Relaxed structures: Ba3SrAg

The amount of Pd in Ba3SrAg was varied, by putting it in place of one Ag atom in cells of 35 and 20 atoms. In each cell the atoms and the lattice relaxed.

Ba3SrAg (Pm-3m), relaxed in r2SCAN (VASP):
{"group": "Pm-3m", "cell": {"a": 6.605}, "sites": [["Ag", "1b", 0.5, 0.5, 0.5], ["Ba", "3c", 0, 0.5, 0.5], ["Sr", "1a", 0, 0, 0]]}

Ba3SrAg (Pm-3m), relaxed in PBEsol (VASP):
{"group": "Pm-3m", "cell": {"a": 6.441}, "sites": [["Ag", "1b", 0.5, 0.5, 0.5], ["Ba", "3c", 0, 0.5, 0.5], ["Sr", "1a", 0, 0, 0]]}

Ba3SrAg (Pm-3m), relaxed in WC (SIESTA):
{"group": "Pm-3m", "cell": {"a": 6.27}, "sites": [["Ag", "1b", 0.5, 0.5, 0.5], ["Ba", "3c", 0, 0.5, 0.5], ["Sr", "1a", 0, 0, 0]]}

Pd substituting for Ag in Ba3SrAg (Pm-3m), 14.3% Pd, relaxed in r2SCAN (VASP):
{"group": "R-3", "cell": {"a": 24.572, "c": 11.414}, "sites": [["Ag", "18f", 0.0469, 0.236, 0.1702], ["Ba", "9e", 0, 0.5, 0], ["Ba", "18f", 0.023, 0.115, 0.3397], ["Ba", "18f", 0.0237, 0.6183, 0.3307], ["Ba", "18f", 0.0711, 0.8579, 0.0001], ["Pd", "3b", 0, 0, 0.5], ["Sr", "3a", 0, 0, 0], ["Sr", "18f", 0.0478, 0.2393, 0.6682]]}

Pd substituting for Ag in Ba3SrAg (Pm-3m), 14.3% Pd, relaxed in PBEsol (VASP):
{"group": "R-3", "cell": {"a": 23.968, "c": 11.132}, "sites": [["Ag", "18f", 0.0466, 0.2359, 0.1704], ["Ba", "9e", 0, 0.5, 0], ["Ba", "18f", 0.023, 0.1152, 0.3395], ["Ba", "18f", 0.0236, 0.6182, 0.3304], ["Ba", "18f", 0.0713, 0.858, 0.0001], ["Pd", "3b", 0, 0, 0.5], ["Sr", "3a", 0, 0, 0], ["Sr", "18f", 0.0478, 0.2391, 0.6683]]}

Pd substituting for Ag in Ba3SrAg (Pm-3m), 14.3% Pd, relaxed in WC (SIESTA):
{"group": "R-3", "cell": {"a": 23.325, "c": 10.863}, "sites": [["Ag", "18f", 0.0462, 0.2357, 0.1707], ["Ba", "9e", 0, 0.5, 0], ["Ba", "18f", 0.0238, 0.1163, 0.3395], ["Ba", "18f", 0.0243, 0.6184, 0.3275], ["Ba", "18f", 0.0713, 0.8582, 0.0005], ["Pd", "3b", 0, 0, 0.5], ["Sr", "3a", 0, 0, 0], ["Sr", "18f", 0.0485, 0.2406, 0.6711]]}

Pd substituting for Ag in Ba3SrAg (Pm-3m), 25% Pd, relaxed in r2SCAN (VASP):
{"group": "Im-3m", "cell": {"a": 13.111}, "sites": [["Ag", "6b", 0, 0, 0.5], ["Ba", "12d", 0, 0.25, 0.5], ["Ba", "12e", 0, 0, 0.2425], ["Pd", "2a", 0, 0, 0], ["Sr", "8c", 0.25, 0.25, 0.25]]}

Pd substituting for Ag in Ba3SrAg (Pm-3m), 25% Pd, relaxed in PBEsol (VASP):
{"group": "Im-3m", "cell": {"a": 12.791}, "sites": [["Ag", "6b", 0, 0, 0.5], ["Ba", "12d", 0, 0.25, 0.5], ["Ba", "12e", 0, 0, 0.243], ["Pd", "2a", 0, 0, 0], ["Sr", "8c", 0.25, 0.25, 0.25]]}

Pd substituting for Ag in Ba3SrAg (Pm-3m), 25% Pd, relaxed in WC (SIESTA):
{"group": "Im-3m", "cell": {"a": 12.461}, "sites": [["Ag", "6b", 0, 0, 0.5], ["Ba", "12d", 0, 0.25, 0.5], ["Ba", "12e", 0, 0, 0.2443], ["Pd", "2a", 0, 0, 0], ["Sr", "8c", 0.25, 0.25, 0.25]]}
